Crystal record: Sc8ZnCuSe2S4 (C2/m)

Sc8ZnCuSe2S4 was derived from Y4CuSeS2 (P2/m) by replacing Y by Sc, then replacing 50% of the Cu by Zn in an ordered pattern.

r2SCAN: meta-GGA DFT (VASP), gave the structure
PBEsol: plane-wave DFT (VASP), relaxed for itself
MACE-MPA-0: machine-learned potential, relaxed for itself

Computing times, on virtual CPUs of a shared AMD EPYC server
Method | k-points | One run
r2SCAN (VASP) | 6×6×6 | 9.6 min on 16 CPUs
PBEsol (VASP) | 6×6×6 | 3.3 min on 12 CPUs
MACE-MPA-0 | n/a | under 1 s on 1 CPU
One run is the wall time to compute the 16-atom cell from scratch, at fixed geometry with those k-points, plus any analysis of its bands, orbitals and charges, which differs between methods.

The formation energy's elemental references include the S8 molecule. The density of states is a broadened average over interpolated bands, and can be 20% or more from the value at the Fermi level itself.

The crystal is monoclinic (C2/m). Its primitive cell in extended XYZ format, in Å:
16
Lattice="0 -7.365 0 6.5369 -3.6825 0.0127 -2.0843 -3.6825 6.2666" pbc="T T T"
S -1.042 -5.524 3.133
S -1.042 -1.841 3.133
S 2.226 -7.365 3.14
S 2.226 -3.683 3.14
Zn 0 0 0
Cu 0 -3.683 0
Se 3.268 -5.524 0.006
Se 3.268 -1.841 0.006
Sc -0.008 -7.365 4.651
Sc 0.019 -3.683 4.633
Sc 4.46 -7.365 1.628
Sc 4.434 -11.048 1.646
Sc 1.089 -5.507 1.611
Sc 1.089 -9.223 1.611
Sc 3.364 -5.507 4.669
Sc 3.364 -9.223 4.669

At 0 K, MACE-MPA-0 finds no imaginary vibration at the zone centre.

Property | Method and value
Formation energy (eV/atom) | r2SCAN gives −1.549, PBEsol gives −1.445, MACE-MPA-0 gives −1.379
Volume per atom (Å³) | r2SCAN gives 18.87, PBEsol gives 18.11, MACE-MPA-0 gives 18.73
Bulk modulus (GPa) | MACE-MPA-0 gives 86
Density of states within 0.4 eV of E_F (states/eV per atom) | r2SCAN gives 0.50, PBEsol gives 0.55

It has no band gap in r2SCAN, and the states at the Fermi level are mainly Sc d. r2SCAN in the program GPAW has no result, as it didn't converge within the allowed steps. PBEsol in the program GPAW has no result, as it didn't converge within the allowed steps.